Trigonal Mg4GeSn from first principles

The starting structure is a calculated one from the Alexandria database (agm005893648).

Structure relaxed by r2SCAN in the program VASP. Also run on that structure: G0W0@r2SCAN (VASP). Relaxed separately: PBEsol (VASP).

Computing times, on virtual CPUs of a shared Intel Xeon server
Method | k-points | One run
r2SCAN (VASP) | 7×7×7 | 5.2 min on 1 CPU
PBEsol (VASP) | 7×7×7 | 88 s on 1 CPU
SCAN (VASP) | 7×7×7 | 2.5 min on 1 CPU
mTASK (VASP) | 7×7×7 | 17 min on 1 CPU
SOGGA11-X (VASP) | 4×4×4 | 2.6 min on 6 CPUs
HSE06 (VASP) | 8×8×8 | 11 min on 16 CPUs
G0W0@r2SCAN (VASP) | 4×4×4 | 8.5 min on 16 CPUs
One run is the wall time to compute the 6-atom cell from scratch, at fixed geometry with those k-points, plus any analysis of its bands, orbitals and charges, which differs between methods. HSE06 (VASP) takes its exact exchange from every second k-point along each axis.

The G0W0@r2SCAN gap is rough, as its basis and k-mesh aren't fully converged. The thermal expansion is from quasi-harmonic theory to first order, for the perfect crystal. Against 74 measured crystals, r2SCAN's mean coefficient was typically 10% off, and one time in ten 30% or more. PBEsol's was no worse, at 9% and 21%. The phonons were computed in supercells, with k-meshes of their own. The learned potential's expansion is only a rough guide: typically 10% off PBEsol's, and at times a third or more.

The crystal is trigonal (R-3m). Its primitive cell in fractional coordinates:
a, b, c = 4.64, 4.64, 8.024 Å; α, β, γ = 106.81°, 106.81°, 60°
Mg 0.128 0.128 0.384
Mg 0.872 0.872 0.616
Mg 0.3785 0.3785 0.1355
Mg 0.6215 0.6215 0.8645
Ge 0.5 0.5 0.5
Sn 0 0 0

Property | Method and value
Band gap (eV) | r2SCAN gives 0.20, G0W0@r2SCAN gives 0.39, PBEsol gives 0.00
Formation energy (eV/atom) | r2SCAN gives −0.288, PBEsol gives −0.236
Volume per atom (Å³) | r2SCAN gives 23.50, PBEsol gives 23.46
Mean linear thermal expansion coefficient at 300 K (10⁻⁶/K) | r2SCAN gives 15.1, PBEsol gives 16.2

SOGGA11-X typically makes a semiconductor's gap 1.6 eV too wide. The hybrid SOGGA11-X in the program VASP disagrees on the band gap, giving 1.62 eV.

At 0 K, r2SCAN finds no imaginary vibration at the zone centre.